Relaxed structures: RuO2

In RuO2, one Ru atom in 8 was replaced by Si, Se or Ir. All runs used one cell of 24 atoms, in which the atoms and the lattice relaxed.

Si substituting for Ru in RuO2 (Pa-3), 1 in 8, relaxed in r2SCAN:
{"group": "R-3", "cell": {"a": 6.754, "c": 16.766}, "sites": [["O", "6c", 0, 0, 0.1783], ["O", "6c", 0, 0, 0.3239], ["O", "18f", 0.0307, 0.7825, 0.9439], ["O", "18f", 0.0366, 0.7694, 0.4414], ["Ru", "3b", 0, 0, 0.5], ["Ru", "9d", 0, 0.5, 0.5], ["Ru", "9e", 0, 0.5, 0], ["Si", "3a", 0, 0, 0]]}

Si substituting for Ru in RuO2 (Pa-3), 1 in 8, relaxed in PBEsol:
{"group": "R-3", "cell": {"a": 6.73, "c": 16.696}, "sites": [["O", "6c", 0, 0, 0.178], ["O", "6c", 0, 0, 0.3238], ["O", "18f", 0.0307, 0.7808, 0.9437], ["O", "18f", 0.0359, 0.7689, 0.4413], ["Ru", "3b", 0, 0, 0.5], ["Ru", "9d", 0, 0.5, 0.5], ["Ru", "9e", 0, 0.5, 0], ["Si", "3a", 0, 0, 0]]}

Si substituting for Ru in RuO2 (Pa-3), 1 in 8, relaxed in HSE06:
{"group": "R-3", "cell": {"a": 6.721, "c": 16.591}, "sites": [["O", "6c", 0, 0, 0.1786], ["O", "6c", 0, 0, 0.3234], ["O", "18f", 0.0298, 0.7806, 0.9435], ["O", "18f", 0.0345, 0.7684, 0.4413], ["Ru", "3b", 0, 0, 0.5], ["Ru", "9d", 0, 0.5, 0.5], ["Ru", "9e", 0, 0.5, 0], ["Si", "3a", 0, 0, 0]]}

Se substituting for Ru in RuO2 (Pa-3), 1 in 8, relaxed in r2SCAN:
24
Lattice="-0.0275 4.8718 4.8599 0.0186 -4.8855 4.8737 4.8989 -0.0298 4.8625" pbc="T T T"
O 0.755 -0.806 1.84
Ru 2.384 -0.065 2.435
Ru 0.036 -2.399 2.47
O 1.676 0.694 4.137
O 0.745 3.056 4.098
O 0.751 -1.739 4.186
Ru 2.353 2.433 4.817
Se 4.635 0.151 4.873
O 3.171 -0.696 5.586
O 1.683 -3.243 6.556
O 0.74 -0.736 6.603
O 1.686 1.706 6.564
Ru 0.045 -2.442 7.35
Ru 2.456 0.032 7.334
O 3.19 -1.709 8.033
O 4.196 0.695 8.03
O 3.196 3.147 8.065
O 1.833 0.777 8.937
Ru 2.449 2.369 9.725
Ru 4.888 -0.053 9.765
O 4.093 -3.19 10.468
O 3.147 -0.765 10.468
O 4.156 1.676 10.478
O 4.086 0.714 12.96

Se substituting for Ru in RuO2 (Pa-3), 1 in 8, relaxed in PBEsol:
24
Lattice="-0.0342 4.8299 4.8298 0.0014 -4.8632 4.8632 4.8323 -0.0345 4.8301" pbc="T T T"
O 0.733 -0.779 1.786
Ru 2.394 -0.027 2.425
Ru -0.011 2.416 2.444
O 1.672 0.682 4.123
O 0.738 3.054 4.085
O 0.712 -1.721 4.162
Ru 2.361 2.4 4.822
Ru 2.413 -2.454 4.856
Se 4.738 0.032 4.855
O 3.079 -0.76 5.62
O 1.642 -3.219 6.526
O 1.649 1.672 6.537
O 0.683 -0.748 6.572
Ru 4.828 -2.446 7.28
Ru 2.389 -0.013 7.284
O 3.122 -1.72 8.008
O 4.108 0.684 7.988
O 3.143 3.145 8.028
O 1.726 0.738 8.914
Ru 4.804 -0.054 9.698
O 4.037 -3.172 10.443
O 3.092 -0.76 10.421
O 4.075 1.659 10.397
O 4.027 0.725 12.803

Se substituting for Ru in RuO2 (Pa-3), 1 in 8, relaxed in HSE06:
24
Lattice="-0.0349 4.846 4.8293 0.0278 -4.858 4.8414 4.8872 -0.0372 4.8319" pbc="T T T"
O 0.752 -0.803 1.844
Ru 2.363 -0.083 2.415
Ru 0.055 -2.377 2.452
O 1.668 0.684 4.111
O 0.743 3.019 4.075
O 0.754 -1.736 4.157
Se 4.567 0.176 4.843
Ru 2.331 2.416 4.776
Ru -0.003 -0.024 4.873
O 3.16 -0.679 5.536
O 1.682 -3.237 6.507
O 1.689 1.706 6.523
O 0.745 -0.727 6.566
Ru 0.064 -2.424 7.311
Ru 2.463 0.038 7.299
O 3.182 -1.702 7.973
O 4.197 0.682 7.976
O 3.19 3.116 8.017
O 1.861 0.762 8.879
Ru 2.442 2.333 9.655
O 4.081 -3.168 10.398
O 3.14 -0.764 10.394
O 4.155 1.665 10.408
O 4.062 0.702 12.893

Ir substituting for Ru in RuO2 (Pa-3), 1 in 8, relaxed in r2SCAN:
{"group": "R-3", "cell": {"a": 6.848, "c": 16.778}, "sites": [["Ir", "3a", 0, 0, 0], ["O", "6c", 0, 0, 0.1757], ["O", "6c", 0, 0, 0.3247], ["O", "18f", 0.0321, 0.766, 0.4416], ["O", "18f", 0.0322, 0.7652, 0.9415], ["Ru", "3b", 0, 0, 0.5], ["Ru", "9d", 0, 0.5, 0.5], ["Ru", "9e", 0, 0.5, 0]]}

Ir substituting for Ru in RuO2 (Pa-3), 1 in 8, relaxed in PBEsol:
{"group": "R-3", "cell": {"a": 6.818, "c": 16.706}, "sites": [["Ir", "3a", 0, 0, 0], ["O", "6c", 0, 0, 0.1758], ["O", "6c", 0, 0, 0.3246], ["O", "18f", 0.0319, 0.7659, 0.4416], ["O", "18f", 0.0321, 0.765, 0.9414], ["Ru", "3b", 0, 0, 0.5], ["Ru", "9d", 0, 0.5, 0.5], ["Ru", "9e", 0, 0.5, 0]]}

Ir substituting for Ru in RuO2 (Pa-3), 1 in 8, relaxed in HSE06:
{"group": "R-3", "cell": {"a": 6.801, "c": 16.647}, "sites": [["Ir", "3a", 0, 0, 0], ["O", "6c", 0, 0, 0.176], ["O", "6c", 0, 0, 0.3243], ["O", "18f", 0.0305, 0.2655, 0.4416], ["O", "18f", 0.0311, 0.2671, 0.9414], ["Ru", "3b", 0, 0, 0.5], ["Ru", "9d", 0, 0.5, 0.5], ["Ru", "9e", 0, 0.5, 0]]}
